Computed properties of RuIrAgCu (P3m1)

The starting structure is that of RuIr (P-6m2), with 1/2 of the Ir replaced by Cu and 1/2 of the Ru replaced by Ag in one ordered arrangement.

The geometry is from PBE (VASP, 500 eV cutoff) under symmetry constraints. Values from the machine-learned potential MACE-MPA-0 follow a separate relaxation.

Computing times, on virtual CPUs of a shared server
Method | k-points | One run
PBE (VASP) | 17×17×5 | 2.9 min on 1 CPU
r2SCAN (VASP) | 17×17×5 | 6 min on 2 CPUs
MACE-MPA-0 | n/a | under 1 s on 1 CPU
One run is the wall time to compute the 4-atom cell from scratch, at fixed geometry with those k-points, plus any analysis of its bands, orbitals and charges, which differs between methods.

The plasma energy is the unscreened one, from the bands' slopes on the Fermi surface, which was sampled on a fine grid of its own, and not on the k-mesh. It is not the plasmon's energy, which is shifted by transitions between bands. Among metals that have been measured, Drude fits to optical data mostly come within 10% of such values for simple and noble metals. They are up to about 40% lower for transition metals and their compounds, and lower still for strongly correlated ones. The mean over directions is a root mean square. Spin-orbit coupling can matter with Ir: in tests on metals with 5d elements, it lowered the plasma energy by 5% typically and 17% at most. The product ρλ of resistivity and mean free path follows from the Fermi surface alone, which was sampled on a fine grid of its own, and not on the k-mesh. It assumes one mean free path λ for all electrons, and gives neither ρ nor λ by itself. The smaller it is, the less resistivity a thin film's or wire's surfaces add. As a guide to real films it is rough: among metals that have been measured, fits to resistivity against thickness match it for some, and are larger for most, at times tenfold. The mean over directions is a harmonic one, and can be far from the value in any one direction: here the values in the basal plane and along c differ by a factor of up to 2.4. Spin-orbit coupling can matter with Ir: in tests on W and Pt, it raised ρλ by 10 to 25%.

Method | Formation energy (eV/atom) | Volume per atom (Å³) | Drude plasma energy (mean over directions), in eV | Resistivity times mean free path, ρλ (mean over directions), in 10⁻¹⁶ Ω m²
PBE | 0.177 | 14.62 | 6.02 | 7.45
MACE-MPA-0 | 0.203 | 14.55 | n/a | n/a

It has no band gap in PBE, and the states at the Fermi level are mainly Ru d and Ir d.

At 0 K, MACE-MPA-0 finds no imaginary vibration in a supercell of 64 atoms. In PBE it is unstable against its elements.

The crystal is trigonal, P3m1 (No. 156), with a = 2.740 Å, c = 8.996 Å. Its sites are Cu 1b (1/3, 2/3, 0.239); Ru 1a (0, 0, 0.001); Ag 1a (0, 0, 0.492); Ir 1b (1/3, 2/3, 0.769).